Relaxed structures: ZnHfN2

Films of ZnHfN2 with (11-20) faces were cut to different thicknesses. Each has the bulk's composition, and bare surfaces. Indices refer to the conventional cell of the ordered crystal (P3m1). The in-plane lattice was held at the bulk's, and all atoms relaxed.

ZnHfN2 (P3m1), relaxed in r2SCAN+rVV10:
{"group": "P3m1", "cell": {"a": 3.238, "c": 5.268}, "sites": [["Hf", "1b", "1/3", "2/3", 0.4494], ["N", "1a", 0, 0, 0.6352], ["N", "1c", "2/3", "1/3", 0.1946], ["Zn", "1a", 0, 0, 0.0005]]}

The (11-20) surface of ZnHfN2 (P3m1), 4.8 Å film, relaxed in HSE06:
12
Lattice="5.2964 0 0 0 5.6274 0 0 0 16.2332" pbc="T T F"
Zn 0.326 3.522 6.28
N 1.876 2.538 6.45
N 4.208 4.71 6.543
Hf 2.907 0.769 6.622
Zn 5.237 0.053 8.117
N 3.979 1.66 8.117
Hf 2.904 3.513 8.117
N 1.877 5.461 8.117
Hf 2.907 0.769 9.611
N 4.208 4.71 9.69
N 1.876 2.538 9.783
Zn 0.326 3.522 9.954

The (11-20) surface of ZnHfN2 (P3m1), 4.8 Å film, relaxed in PBEsol:
12
Lattice="5.2498 0 0 0 5.5999 0 0 0 16.2332" pbc="T T F"
Zn 0.319 3.501 6.321
N 1.855 2.527 6.46
N 4.167 4.68 6.545
Hf 2.889 0.767 6.623
Zn 5.187 0.047 8.117
N 3.966 1.658 8.117
Hf 2.873 3.497 8.117
N 1.857 5.447 8.117
Hf 2.889 0.767 9.61
N 4.167 4.68 9.688
N 1.855 2.527 9.773
Zn 0.319 3.501 9.912

The (11-20) surface of ZnHfN2 (P3m1), 4.8 Å film, relaxed in r2SCAN:
12
Lattice="5.2804 0 0 0 5.6228 0 0 0 16.2332" pbc="T T F"
Zn 0.323 3.519 6.299
N 1.863 2.537 6.456
N 4.197 4.702 6.547
Hf 2.9 0.769 6.62
Zn 5.224 0.052 8.117
N 3.977 1.658 8.117
Hf 2.894 3.51 8.117
N 1.87 5.462 8.117
Hf 2.9 0.769 9.614
N 4.197 4.702 9.686
N 1.863 2.537 9.777
Zn 0.323 3.519 9.934

The (11-20) surface of ZnHfN2 (P3m1), 4.8 Å film, relaxed in r2SCAN+rVV10:
12
Lattice="5.2661 0 0 0 5.6088 0 0 0 16.2332" pbc="T T F"
Zn 0.318 3.505 6.306
N 1.858 2.531 6.457
N 4.183 4.689 6.549
Hf 2.894 0.767 6.62
Zn 5.21 0.056 8.117
N 3.974 1.658 8.117
Hf 2.888 3.504 8.117
N 1.864 5.449 8.117
Hf 2.894 0.767 9.614
N 4.183 4.689 9.684
N 1.858 2.531 9.777
Zn 0.318 3.505 9.927

The (11-20) surface of ZnHfN2 (P3m1), 6.5 Å film, relaxed in HSE06:
16
Lattice="5.2964 0 0 0 5.6274 0 0 0 17.8498" pbc="T T F"
Zn 0.282 3.474 6.334
N 1.873 2.543 6.431
N 4.216 4.728 6.603
Hf 2.973 0.83 6.722
Hf 2.883 3.595 7.931
Zn 5.273 0.067 8.136
N 4.132 1.775 8.102
N 1.888 5.498 8.106
N 1.888 2.685 9.744
Zn 5.273 2.88 9.713
N 4.132 4.589 9.748
Hf 2.883 0.781 9.918
Hf 2.973 3.643 11.128
N 4.216 1.914 11.246
N 1.873 5.356 11.419
Zn 0.282 0.66 11.515

The (11-20) surface of ZnHfN2 (P3m1), 6.5 Å film, relaxed in PBEsol:
16
Lattice="5.2498 0 0 0 5.5999 0 0 0 17.8498" pbc="T T F"
N 1.848 2.524 6.444
Zn 0.268 3.442 6.392
N 4.18 4.706 6.613
Hf 2.963 0.83 6.729
Hf 2.846 3.581 7.938
N 4.121 1.779 8.108
N 1.869 5.485 8.117
Zn 5.218 0.053 8.164
N 1.869 2.685 9.733
Zn 5.218 2.853 9.686
N 4.121 4.579 9.742
Hf 2.846 0.781 9.912
Hf 2.963 3.63 11.121
N 4.18 1.906 11.237
N 1.848 5.324 11.405
Zn 0.268 0.642 11.458

The (11-20) surface of ZnHfN2 (P3m1), 6.5 Å film, relaxed in r2SCAN:
16
Lattice="5.2804 0 0 0 5.6228 0 0 0 17.8498" pbc="T T F"
N 1.859 2.538 6.436
Zn 0.275 3.463 6.363
N 4.207 4.722 6.609
Hf 2.969 0.83 6.721
Hf 2.868 3.592 7.93
Zn 5.258 0.07 8.138
N 4.131 1.778 8.101
N 1.881 5.499 8.11
N 1.881 2.687 9.74
Zn 5.258 2.881 9.712
N 4.131 4.589 9.749
Hf 2.868 0.78 9.92
Hf 2.969 3.641 11.129
N 4.207 1.911 11.241
N 1.859 5.349 11.414
Zn 0.275 0.652 11.487

The (11-20) surface of ZnHfN2 (P3m1), 6.5 Å film, relaxed in r2SCAN+rVV10:
16
Lattice="5.2661 0 0 0 5.6088 0 0 0 17.8498" pbc="T T F"
N 1.854 2.531 6.438
Zn 0.268 3.448 6.372
N 4.195 4.713 6.612
Hf 2.966 0.829 6.722
Hf 2.857 3.585 7.934
N 4.128 1.779 8.104
N 1.876 5.49 8.115
Zn 5.24 0.062 8.156
N 1.876 2.685 9.735
Zn 5.24 2.866 9.694
N 4.128 4.583 9.746
Hf 2.857 0.781 9.916
Hf 2.966 3.633 11.127
N 4.195 1.908 11.237
N 1.854 5.336 11.412
Zn 0.268 0.643 11.478

The (11-20) surface of ZnHfN2 (P3m1), 8.1 Å film, relaxed in HSE06:
20
Lattice="5.2964 0 0 0 5.6274 0 0 0 19.4663" pbc="T T F"
Zn 0.365 3.558 6.279
N 1.93 2.582 6.416
N 4.25 4.753 6.567
Hf 3.014 0.859 6.668
Hf 2.912 3.619 7.998
N 1.885 5.518 8.033
N 4.094 1.751 8.16
Zn 5.243 5.622 8.184
Hf 2.749 0.857 9.733
N 1.868 2.752 9.733
Zn 5.241 2.809 9.733
N 4.201 4.589 9.733
N 4.094 1.751 11.306
Zn 5.243 5.622 11.282
N 1.885 5.518 11.433
Hf 2.912 3.619 11.468
Hf 3.014 0.859 12.798
N 4.25 4.753 12.9
N 1.93 2.582 13.051
Zn 0.365 3.558 13.187

The (11-20) surface of ZnHfN2 (P3m1), 8.1 Å film, relaxed in PBEsol:
20
Lattice="5.2498 0 0 0 5.5999 0 0 0 19.4663" pbc="T T F"
Zn 0.365 3.537 6.333
N 1.912 2.566 6.431
N 4.219 4.728 6.579
Hf 3.004 0.858 6.678
Hf 2.891 3.604 8.008
N 1.862 5.495 8.033
N 4.072 1.744 8.18
Zn 5.191 5.592 8.21
Hf 2.694 0.856 9.733
N 1.838 2.754 9.733
Zn 5.177 2.774 9.733
N 4.165 4.565 9.733
N 4.072 1.744 11.286
Zn 5.191 5.592 11.256
N 1.862 5.495 11.434
Hf 2.891 3.604 11.458
Hf 3.004 0.858 12.788
N 4.219 4.728 12.888
N 1.912 2.566 13.035
Zn 0.365 3.537 13.133

The (11-20) surface of ZnHfN2 (P3m1), 8.1 Å film, relaxed in r2SCAN:
20
Lattice="5.2804 0 0 0 5.6228 0 0 0 19.4663" pbc="T T F"
Zn 0.363 3.553 6.304
N 1.918 2.579 6.422
N 4.243 4.746 6.573
Hf 3.011 0.86 6.667
Hf 2.904 3.617 7.997
N 1.877 5.516 8.031
N 4.089 1.749 8.166
Zn 5.228 5.616 8.195
Hf 2.726 0.86 9.733
N 1.856 2.755 9.733
Zn 5.219 2.803 9.733
N 4.195 4.585 9.733
N 4.089 1.749 11.3
Zn 5.228 5.616 11.271
N 1.877 5.516 11.435
Hf 2.904 3.617 11.469
Hf 3.011 0.86 12.799
N 4.243 4.746 12.893
N 1.918 2.579 13.044
Zn 0.363 3.553 13.162

The (11-20) surface of ZnHfN2 (P3m1), 8.1 Å film, relaxed in r2SCAN+rVV10:
20
Lattice="5.2661 0 0 0 5.6088 0 0 0 19.4663" pbc="T T F"
Zn 0.358 3.538 6.315
N 1.913 2.571 6.425
N 4.23 4.735 6.578
Hf 3.006 0.858 6.67
Hf 2.896 3.609 8.003
N 1.87 5.503 8.035
N 4.085 1.748 8.17
Zn 5.214 5.605 8.202
Hf 2.719 0.855 9.733
N 1.849 2.752 9.733
Zn 5.202 2.79 9.733
N 4.182 4.576 9.733
N 4.085 1.748 11.296
Zn 5.214 5.605 11.264
N 1.87 5.503 11.431
Hf 2.896 3.609 11.464
Hf 3.006 0.858 12.796
N 4.23 4.735 12.888
N 1.913 2.571 13.041
Zn 0.358 3.538 13.151

The (11-20) surface of ZnHfN2 (P3m1), 9.7 Å film, relaxed in HSE06:
24
Lattice="5.2964 0 0 0 5.6274 0 0 0 21.0829" pbc="T T F"
Zn 0.346 3.534 6.306
N 1.932 2.589 6.408
N 4.261 4.762 6.594
Hf 3.022 0.866 6.692
Hf 2.909 3.63 7.947
N 4.14 1.795 8.118
N 1.914 5.537 8.066
Zn 5.278 0.03 8.188
N 1.864 2.742 9.69
Zn 5.232 2.785 9.721
Hf 2.834 0.871 9.82
N 4.196 4.623 9.781
N 4.196 1.809 11.302
Hf 2.834 3.684 11.263
N 1.864 5.556 11.393
Zn 5.232 5.599 11.362
Zn 5.278 2.844 12.895
N 1.914 2.723 13.017
N 4.14 4.609 12.965
Hf 2.909 0.816 13.136
Hf 3.022 3.68 14.391
N 4.261 1.949 14.489
N 1.932 5.403 14.675
Zn 0.346 0.72 14.777

The (11-20) surface of ZnHfN2 (P3m1), 9.7 Å film, relaxed in PBEsol:
24
Lattice="5.2498 0 0 0 5.5999 0 0 0 21.0829" pbc="T T F"
N 1.907 2.57 6.43
Zn 0.336 3.505 6.368
N 4.226 4.737 6.61
Hf 3.008 0.863 6.705
Hf 2.879 3.613 7.96
N 4.124 1.793 8.13
N 1.894 5.517 8.081
Zn 5.227 0.029 8.212
N 1.838 2.731 9.692
Zn 5.176 2.771 9.719
Hf 2.809 0.867 9.823
N 4.169 4.604 9.782
N 4.169 1.804 11.301
Hf 2.809 3.667 11.26
N 1.838 5.531 11.391
Zn 5.176 5.571 11.363
Zn 5.227 2.829 12.871
N 1.894 2.717 13.002
N 4.124 4.593 12.953
Hf 2.879 0.813 13.123
Hf 3.008 3.663 14.378
N 4.226 1.937 14.473
Zn 0.336 0.705 14.715
N 1.907 5.37 14.653

The (11-20) surface of ZnHfN2 (P3m1), 9.7 Å film, relaxed in r2SCAN:
24
Lattice="5.2804 0 0 0 5.6228 0 0 0 21.0829" pbc="T T F"
Zn 0.339 3.524 6.334
N 1.917 2.584 6.415
N 4.252 4.755 6.602
Hf 3.018 0.865 6.692
Hf 2.896 3.626 7.945
N 4.137 1.796 8.119
N 1.907 5.536 8.07
Zn 5.263 0.031 8.196
N 1.853 2.742 9.69
Zn 5.213 2.785 9.722
Hf 2.824 0.872 9.821
N 4.192 4.621 9.782
N 4.192 1.81 11.301
Hf 2.824 3.683 11.262
N 1.853 5.553 11.393
Zn 5.213 5.596 11.361
Zn 5.263 2.842 12.887
N 1.907 2.724 13.013
N 4.137 4.607 12.964
Hf 2.896 0.815 13.138
Hf 3.018 3.677 14.391
N 4.252 1.944 14.481
Zn 0.339 0.713 14.749
N 1.917 5.396 14.668

The (11-20) surface of ZnHfN2 (P3m1), 9.7 Å film, relaxed in r2SCAN+rVV10:
24
Lattice="5.2661 0 0 0 5.6088 0 0 0 21.0829" pbc="T T F"
Zn 0.334 3.509 6.347
N 1.913 2.577 6.42
N 4.24 4.744 6.608
Hf 3.013 0.863 6.696
Hf 2.888 3.618 7.953
N 4.132 1.794 8.126
N 1.901 5.524 8.077
Zn 5.248 0.031 8.208
N 1.846 2.737 9.69
Zn 5.197 2.777 9.72
Hf 2.816 0.868 9.82
N 4.182 4.611 9.782
N 4.182 1.807 11.301
Hf 2.816 3.673 11.263
N 1.846 5.541 11.393
Zn 5.197 5.581 11.362
Zn 5.248 2.835 12.874
N 1.901 2.719 13.006
N 4.132 4.599 12.957
Hf 2.888 0.814 13.129
Hf 3.013 3.667 14.387
N 4.24 1.94 14.475
Zn 0.334 0.704 14.736
N 1.913 5.381 14.663
